Relaxed structures: SrPtSn2Si

In SrPtSn2Si, every Pt atom was replaced by Ni, Cu, Pd or Au. Each began in the structure of SrPtSn2Si, and the atoms and the lattice relaxed within its symmetry.

SrPtSn2Si (I4mm), relaxed in r2SCAN (our DFT code):
{"group": "I4mm", "cell": {"a": 4.669, "c": 10.737}, "sites": [["Pt", "2a", 0, 0, 0.6325], ["Si", "2a", 0, 0, 0.4165], ["Sn", "4b", 0, 0.5, 0.2597], ["Sr", "2a", 0, 0, 0.0027]]}

SrPtSn2Si (I4mm), relaxed in optB86b-vdW (VASP):
{"group": "I4mm", "cell": {"a": 4.67, "c": 10.767}, "sites": [["Pt", "2a", 0, 0, 0.632], ["Si", "2a", 0, 0, 0.4162], ["Sn", "4b", 0, 0.5, 0.2599], ["Sr", "2a", 0, 0, 0.0032]]}

SrPtSn2Si (I4mm), relaxed in r2SCAN+rVV10 (our DFT code):
{"group": "I4mm", "cell": {"a": 4.649, "c": 10.692}, "sites": [["Pt", "2a", 0, 0, 0.6325], ["Si", "2a", 0, 0, 0.4161], ["Sn", "4b", 0, 0.5, 0.2599], ["Sr", "2a", 0, 0, 0.0029]]}

SrPtSn2Si (I4mm), relaxed in HSE12s (our DFT code):
{"group": "I4mm", "cell": {"a": 4.637, "c": 10.774}, "sites": [["Pt", "2a", 0, 0, 0.6324], ["Si", "2a", 0, 0, 0.4177], ["Sn", "4b", 0, 0.5, 0.2595], ["Sr", "2a", 0, 0, 0.0021]]}

SrPtSn2Si (I4mm), relaxed in rev-vdW-DF2 (CP2K):
{"group": "I4mm", "cell": {"a": 4.735, "c": 10.859}, "sites": [["Pt", "2a", 0, 0, 0.631], ["Si", "2a", 0, 0, 0.4166], ["Sn", "4b", 0, 0.5, 0.2601], ["Sr", "2a", 0, 0, 0.0035]]}

SrNiSn2Si (I4mm), relaxed in PBEsol (our DFT code):
{"group": "I4mm", "cell": {"a": 4.546, "c": 10.363}, "sites": [["Ni", "2a", 0, 0, 0.6388], ["Si", "2a", 0, 0, 0.4255], ["Sn", "4b", 0, 0.5, 0.2537], ["Sr", "2a", 0, 0, 0.9994]]}

SrNiSn2Si (I4mm), relaxed in optB86b-vdW (VASP):
{"group": "I4mm", "cell": {"a": 4.584, "c": 10.466}, "sites": [["Ni", "2a", 0, 0, 0.6387], ["Si", "2a", 0, 0, 0.4261], ["Sn", "4b", 0, 0.5, 0.2535], ["Sr", "2a", 0, 0, 0.9995]]}

SrNiSn2Si (I4mm), relaxed in r2SCAN+rVV10 (our DFT code):
{"group": "I4mm", "cell": {"a": 4.56, "c": 10.411}, "sites": [["Ni", "2a", 0, 0, 0.6384], ["Si", "2a", 0, 0, 0.4254], ["Sn", "4b", 0, 0.5, 0.2538], ["Sr", "2a", 0, 0, 0.9998]]}

SrNiSn2Si (I4mm), relaxed in MS1 (VASP):
{"group": "I4mm", "cell": {"a": 4.574, "c": 10.451}, "sites": [["Ni", "2a", 0, 0, 0.6398], ["Si", "2a", 0, 0, 0.4253], ["Sn", "4b", 0, 0.5, 0.2532], ["Sr", "2a", 0, 0, 0.9996]]}

SrNiSn2Si (I4mm), relaxed in HSE06 (our DFT code):
{"group": "I4mm", "cell": {"a": 4.553, "c": 10.494}, "sites": [["Ni", "2a", 0, 0, 0.6376], ["Si", "2a", 0, 0, 0.4255], ["Sn", "4b", 0, 0.5, 0.254], ["Sr", "2a", 0, 0, 0.0001]]}

SrNiSn2Si (I4mm), relaxed in HSE12s (our DFT code):
{"group": "I4mm", "cell": {"a": 4.544, "c": 10.494}, "sites": [["Ni", "2a", 0, 0, 0.6374], ["Si", "2a", 0, 0, 0.4255], ["Sn", "4b", 0, 0.5, 0.2539], ["Sr", "2a", 0, 0, 0.0005]]}

SrCuSn2Si (I4mm), relaxed in PBEsol (our DFT code):
{"group": "I4mm", "cell": {"a": 4.653, "c": 10.358}, "sites": [["Cu", "2a", 0, 0, 0.634], ["Si", "2a", 0, 0, 0.4117], ["Sn", "4b", 0, 0.5, 0.26], ["Sr", "2a", 0, 0, 0.0056]]}

SrCuSn2Si (I4mm), relaxed in optB86b-vdW (VASP):
{"group": "I4mm", "cell": {"a": 4.693, "c": 10.475}, "sites": [["Cu", "2a", 0, 0, 0.6334], ["Si", "2a", 0, 0, 0.4119], ["Sn", "4b", 0, 0.5, 0.26], ["Sr", "2a", 0, 0, 0.0059]]}

SrCuSn2Si (I4mm), relaxed in r2SCAN+rVV10 (our DFT code):
{"group": "I4mm", "cell": {"a": 4.667, "c": 10.414}, "sites": [["Cu", "2a", 0, 0, 0.6336], ["Si", "2a", 0, 0, 0.4112], ["Sn", "4b", 0, 0.5, 0.2601], ["Sr", "2a", 0, 0, 0.0061]]}

SrCuSn2Si (I4mm), relaxed in MS1 (VASP):
{"group": "I4mm", "cell": {"a": 4.677, "c": 10.47}, "sites": [["Cu", "2a", 0, 0, 0.6347], ["Si", "2a", 0, 0, 0.4111], ["Sn", "4b", 0, 0.5, 0.2598], ["Sr", "2a", 0, 0, 0.0058]]}

SrCuSn2Si (I4mm), relaxed in HSE06 (our DFT code):
{"group": "I4mm", "cell": {"a": 4.681, "c": 10.59}, "sites": [["Cu", "2a", 0, 0, 0.6312], ["Si", "2a", 0, 0, 0.4094], ["Sn", "4b", 0, 0.5, 0.2617], ["Sr", "2a", 0, 0, 0.0071]]}

SrCuSn2Si (I4mm), relaxed in HSE12s (our DFT code):
{"group": "I4mm", "cell": {"a": 4.681, "c": 10.632}, "sites": [["Cu", "2a", 0, 0, 0.6301], ["Si", "2a", 0, 0, 0.4082], ["Sn", "4b", 0, 0.5, 0.2624], ["Sr", "2a", 0, 0, 0.0081]]}

SrPdSn2Si (I4mm), relaxed in PBEsol (our DFT code):
{"group": "I4mm", "cell": {"a": 4.616, "c": 10.76}, "sites": [["Pd", "2a", 0, 0, 0.6322], ["Si", "2a", 0, 0, 0.4154], ["Sn", "4b", 0, 0.5, 0.26], ["Sr", "2a", 0, 0, 0.0037]]}

SrPdSn2Si (I4mm), relaxed in optB86b-vdW (VASP):
{"group": "I4mm", "cell": {"a": 4.648, "c": 10.873}, "sites": [["Pd", "2a", 0, 0, 0.632], ["Si", "2a", 0, 0, 0.4158], ["Sn", "4b", 0, 0.5, 0.2597], ["Sr", "2a", 0, 0, 0.0041]]}

SrPdSn2Si (I4mm), relaxed in r2SCAN+rVV10 (our DFT code):
{"group": "I4mm", "cell": {"a": 4.626, "c": 10.823}, "sites": [["Pd", "2a", 0, 0, 0.6319], ["Si", "2a", 0, 0, 0.4153], ["Sn", "4b", 0, 0.5, 0.2599], ["Sr", "2a", 0, 0, 0.0042]]}

SrPdSn2Si (I4mm), relaxed in MS1 (VASP):
{"group": "I4mm", "cell": {"a": 4.643, "c": 10.837}, "sites": [["Pd", "2a", 0, 0, 0.6334], ["Si", "2a", 0, 0, 0.4159], ["Sn", "4b", 0, 0.5, 0.2591], ["Sr", "2a", 0, 0, 0.0037]]}

SrPdSn2Si (I4mm), relaxed in HSE06 (our DFT code):
{"group": "I4mm", "cell": {"a": 4.6, "c": 11.032}, "sites": [["Pd", "2a", 0, 0, 0.6296], ["Si", "2a", 0, 0, 0.4162], ["Sn", "4b", 0, 0.5, 0.2601], ["Sr", "2a", 0, 0, 0.0051]]}

SrPdSn2Si (I4mm), relaxed in HSE12s (our DFT code):
{"group": "I4mm", "cell": {"a": 4.592, "c": 11.048}, "sites": [["Pd", "2a", 0, 0, 0.6292], ["Si", "2a", 0, 0, 0.416], ["Sn", "4b", 0, 0.5, 0.2602], ["Sr", "2a", 0, 0, 0.0056]]}

SrAuSn2Si (I4mm), relaxed in PBEsol (our DFT code):
{"group": "I4mm", "cell": {"a": 4.736, "c": 10.71}, "sites": [["Au", "2a", 0, 0, 0.6262], ["Si", "2a", 0, 0, 0.4025], ["Sn", "4b", 0, 0.5, 0.2659], ["Sr", "2a", 0, 0, 0.0107]]}

SrAuSn2Si (I4mm), relaxed in optB86b-vdW (VASP):
{"group": "I4mm", "cell": {"a": 4.769, "c": 10.83}, "sites": [["Au", "2a", 0, 0, 0.6253], ["Si", "2a", 0, 0, 0.4026], ["Sn", "4b", 0, 0.5, 0.2659], ["Sr", "2a", 0, 0, 0.0115]]}

SrAuSn2Si (I4mm), relaxed in r2SCAN+rVV10 (our DFT code):
{"group": "I4mm", "cell": {"a": 4.749, "c": 10.734}, "sites": [["Au", "2a", 0, 0, 0.6266], ["Si", "2a", 0, 0, 0.4028], ["Sn", "4b", 0, 0.5, 0.2657], ["Sr", "2a", 0, 0, 0.0105]]}

SrAuSn2Si (I4mm), relaxed in MS1 (VASP):
{"group": "I4mm", "cell": {"a": 4.762, "c": 10.741}, "sites": [["Au", "2a", 0, 0, 0.6285], ["Si", "2a", 0, 0, 0.4037], ["Sn", "4b", 0, 0.5, 0.2647], ["Sr", "2a", 0, 0, 0.0096]]}

SrAuSn2Si (I4mm), relaxed in HSE06 (our DFT code):
{"group": "I4mm", "cell": {"a": 4.786, "c": 10.734}, "sites": [["Au", "2a", 0, 0, 0.6266], ["Si", "2a", 0, 0, 0.4007], ["Sn", "4b", 0, 0.5, 0.2667], ["Sr", "2a", 0, 0, 0.0106]]}

SrAuSn2Si (I4mm), relaxed in HSE12s (our DFT code):
{"group": "I4mm", "cell": {"a": 4.784, "c": 10.742}, "sites": [["Au", "2a", 0, 0, 0.6262], ["Si", "2a", 0, 0, 0.4004], ["Sn", "4b", 0, 0.5, 0.2668], ["Sr", "2a", 0, 0, 0.0109]]}

SrAuSn2Si (I4mm), relaxed in rev-vdW-DF2 (CP2K):
{"group": "I4mm", "cell": {"a": 4.822, "c": 10.957}, "sites": [["Au", "2a", 0, 0, 0.6228], ["Si", "2a", 0, 0, 0.4028], ["Sn", "4b", 0, 0.5, 0.2663], ["Sr", "2a", 0, 0, 0.013]]}

SrCuSn2Si (I4mm), held on the lattice of SrPtSn2Si, relaxed in r2SCAN (our DFT code):
{"group": "I4mm", "cell": {"a": 4.669, "c": 10.734}, "sites": [["Cu", "2a", 0, 0, 0.6312], ["Si", "2a", 0, 0, 0.4118], ["Sn", "4b", 0, 0.5, 0.2609], ["Sr", "2a", 0, 0, 0.0064]]}

SrCuSn2Si (I4mm), held on the lattice of SrPtSn2Si, relaxed in PBEsol (our DFT code):
{"group": "I4mm", "cell": {"a": 4.639, "c": 10.66}, "sites": [["Cu", "2a", 0, 0, 0.6314], ["Si", "2a", 0, 0, 0.4125], ["Sn", "4b", 0, 0.5, 0.2606], ["Sr", "2a", 0, 0, 0.006]]}

SrCuSn2Si (I4mm), held on the lattice of SrPtSn2Si, relaxed in optB86b-vdW (VASP):
{"group": "I4mm", "cell": {"a": 4.67, "c": 10.766}, "sites": [["Cu", "2a", 0, 0, 0.6307], ["Si", "2a", 0, 0, 0.4127], ["Sn", "4b", 0, 0.5, 0.2607], ["Sr", "2a", 0, 0, 0.0063]]}

SrCuSn2Si (I4mm), held on the lattice of SrPtSn2Si, relaxed in r2SCAN+rVV10 (our DFT code):
{"group": "I4mm", "cell": {"a": 4.649, "c": 10.691}, "sites": [["Cu", "2a", 0, 0, 0.6314], ["Si", "2a", 0, 0, 0.4119], ["Sn", "4b", 0, 0.5, 0.2607], ["Sr", "2a", 0, 0, 0.0064]]}

SrCuSn2Si (I4mm), held on the lattice of SrPtSn2Si, relaxed in MS1 (VASP):
{"group": "I4mm", "cell": {"a": 4.662, "c": 10.703}, "sites": [["Cu", "2a", 0, 0, 0.6334], ["Si", "2a", 0, 0, 0.4117], ["Sn", "4b", 0, 0.5, 0.2601], ["Sr", "2a", 0, 0, 0.0058]]}

SrCuSn2Si (I4mm), held on the lattice of SrPtSn2Si, relaxed in HSE06 (our DFT code):
{"group": "I4mm", "cell": {"a": 4.643, "c": 10.786}, "sites": [["Cu", "2a", 0, 0, 0.6297], ["Si", "2a", 0, 0, 0.4104], ["Sn", "4b", 0, 0.5, 0.262], ["Sr", "2a", 0, 0, 0.0071]]}

SrCuSn2Si (I4mm), held on the lattice of SrPtSn2Si, relaxed in HSE12s (our DFT code):
{"group": "I4mm", "cell": {"a": 4.637, "c": 10.775}, "sites": [["Cu", "2a", 0, 0, 0.629], ["Si", "2a", 0, 0, 0.4092], ["Sn", "4b", 0, 0.5, 0.2626], ["Sr", "2a", 0, 0, 0.0078]]}
